Hg5Se2Te3 (R3m)

The starting structure is that of HgTe (F-43m), with 2/5 of the Te replaced by Se in one ordered arrangement.

We optimised the atoms and lattice with plane-wave PBEsol in Quantum ESPRESSO, keeping the symmetry. For comparison we relaxed it with the machine-learned potential PET-OMAD-S.

Computing times, on virtual CPUs of a shared server
Method | k-points | One run
PBEsol (Quantum ESPRESSO) | 7×7×7 | 3.5 min on 8 CPUs
PET-OMAD-S | n/a | under 1 s on 1 CPU
One run is the wall time to compute the 10-atom cell from scratch, at fixed geometry with those k-points, plus any analysis of its bands, orbitals and charges, which differs between methods.

data_Hg5Se2Te3
_symmetry_space_group_name_H-M 'R3m'
_symmetry_Int_Tables_number 160
_cell_length_a 4.509
_cell_length_b 4.509
_cell_length_c 55.194
_cell_angle_alpha 90
_cell_angle_beta 90
_cell_angle_gamma 120
loop_
_atom_site_label
_atom_site_fract_x
_atom_site_fract_y
_atom_site_fract_z
Se1 0 0 0.5489
Se2 0 0 0.7504
Te1 0 0 0.9489
Te2 0 0 0.1503
Te3 0 0 0.3518
Hg1 0 0 0.9997
Hg2 0 0 0.5969
Hg3 0 0 0.2015
Hg4 0 0 0.7984
Hg5 0 0 0.4031

Property | PBEsol | PET-OMAD-S
Formation energy (eV/atom) | −0.136 | −0.149
Volume per atom (Å³) | 32.39 | 32.30
Bulk modulus (GPa) | n/a | 43

It has no band gap in PBEsol.

At 0 K, PET-OMAD-S finds a vibration that is very soft or unstable.